Relaxed structures: NpOS

Films of NpOS with (100) faces were cut to different thicknesses. Each has the bulk's composition, and bare surfaces. The in-plane lattice was held at the bulk's, and all atoms relaxed.

NpOS (P4/nmm), spin-polarized, relaxed in PBEsol:
{"group": "P4/nmm", "origin": 2, "cell": {"a": 3.742, "c": 6.599}, "sites": [["Np", "2c", 0.25, 0.25, 0.8028], ["O", "2a", 0.25, 0.75, 0], ["S", "2c", 0.25, 0.25, 0.3694]]}

The (100) surface of NpOS (P4/nmm), 3.7 Å film, spin-polarized, relaxed in PBEsol:
6
Lattice="3.7417 0 0 0 6.5995 0 0 0 14.8709" pbc="T T F"
S 1.871 3.839 6.059
O 0 0.556 6.648
Np 1.871 1.497 7.377
Np 0 5.102 7.494
O 1.871 6.043 8.222
S 0 2.76 8.811

The (100) surface of NpOS (P4/nmm), 5.6 Å film, spin-polarized, relaxed in PBEsol:
9
Lattice="3.7417 0 0 0 6.5995 0 0 0 16.7418" pbc="T T F"
O 0 0.705 5.825
S 1.871 4.03 6.535
Np 1.871 1.236 6.606
S 0 2.125 8.371
Np 0 4.81 8.371
O 1.871 6.385 8.371
Np 1.871 1.236 10.136
S 1.871 4.03 10.207
O 0 0.705 10.917

The (100) surface of NpOS (P4/nmm), 7.5 Å film, spin-polarized, relaxed in PBEsol:
12
Lattice="3.7417 0 0 0 6.5995 0 0 0 18.6127" pbc="T T F"
O 0 0.47 6.425
S 1.871 4.137 6.381
Np 1.871 1.485 6.901
Np 0 5.258 8.023
O 1.871 6.555 8.343
S 0 2.435 8.598
S 1.871 4.165 10.015
O 0 0.045 10.27
Np 1.871 1.341 10.59
Np 0 5.114 11.712
S 0 2.462 12.232
O 1.871 6.13 12.188

The (100) surface of NpOS (P4/nmm), 9.4 Å film, spin-polarized, relaxed in PBEsol:
15
Lattice="3.7417 0 0 0 6.5995 0 0 0 20.4836" pbc="T T F"
O 0 0.929 5.916
S 1.871 4.112 6.485
Np 1.871 1.462 6.702
O 1.871 6.436 8.2
Np 0 4.994 8.312
S 0 2.245 8.544
Np 1.871 0.945 10.242
S 1.871 4.027 10.242
O 0 6.332 10.242
S 0 2.245 11.939
Np 0 4.994 12.171
O 1.871 6.436 12.284
Np 1.871 1.462 13.782
S 1.871 4.112 13.999
O 0 0.929 14.568
